Tetragonal ZnCoC4N4Se4 from first principles

This crystal was derived from HgCoC4N4Se4 (I-4) by replacing Hg by Zn.

How was it computed?
PBEsol: plane-wave DFT (our DFT code), gave the structure
G0W0@r2SCAN: many-body GW (VASP), at the PBEsol geometry
MACE-MPA-0: machine-learned potential, relaxed for itself

Computing times, on virtual CPUs of a shared AMD EPYC server
Method | k-points | One run
PBEsol (our DFT code) | 7×7×7 | 2.1 min on 2 CPUs
r2SCAN (VASP) | 7×7×7 | not given
HISS (our DFT code) | 7×7×7 | 2.9 min on 16 CPUs
HSE06 (our DFT code) | 7×7×7 | 2.8 min on 16 CPUs
G0W0@r2SCAN (VASP) | 3×3×3 | not given
MACE-MPA-0 | n/a | under 1 s on 1 CPU
PBEsol+DMFT (w2dynamics) | 8×8×8 | not given
One run is the wall time to compute the 14-atom cell from scratch, at fixed geometry with those k-points, plus any analysis of its bands, orbitals and charges, which differs between methods. DMFT's k-points and times are for primitive cells, which can have fewer atoms, and one run covers its bands and all the iterations of its loop.

The G0W0@r2SCAN gap is rough, as its basis and k-mesh aren't fully converged. The formation energy's elemental references include diamond-cubic C. Bulk ZnCoC4N4Se4 was computed with parallel spins. At its relaxed geometry under PBEsol, the lower of two antiparallel starts ends within 15 meV per magnetic atom, so the true order is left open.

Where are the atoms?
data_ZnCoC4N4Se4
_symmetry_space_group_name_H-M 'I-4'
_symmetry_Int_Tables_number 82
_cell_length_a 10.994
_cell_length_b 10.994
_cell_length_c 4.888
_cell_angle_alpha 90
_cell_angle_beta 90
_cell_angle_gamma 90
loop_
_atom_site_label
_atom_site_fract_x
_atom_site_fract_y
_atom_site_fract_z
C1 0.0609 0.2776 0.0969
N1 0.6356 0.0371 0.0319
Co1 0.5 0 0.25
Se1 0.1021 0.1481 0.3032
Zn1 0 0 0

What does the calculation predict?
Property | Method and value
Band gap (eV) | PBEsol gives 0.85, G0W0@r2SCAN gives 3.62
Formation energy (eV/atom) | PBEsol gives 0.297, MACE-MPA-0 gives 0.179
Spin moment per atom (μB) | PBEsol gives 0.21
Volume per atom (Å³) | PBEsol gives 21.10, MACE-MPA-0 gives 23.43

In PBEsol the valence edge is mainly Co d and Se p; the conduction edge is mainly Co d. Dynamical mean-field theory (PBEsol+DMFT in w2dynamics; U = 8.1 eV and J = 0.88 eV on Co d; a static U of 6 eV on N p and 3 eV on Se p) describes the paramagnet at 600 K. Such results depend on U and J, and a gap is typically 0.6 eV off. The paramagnet is an insulator, whose states are 21% Co d just below the gap and 65% just above. It has a gap of about 2.9 eV and unscreened d moments of up to 2.7 μB.

What is known of its stability?
At 0 K, MACE-MPA-0 finds no imaginary vibration at the zone centre. In PBEsol it is unstable against its elements.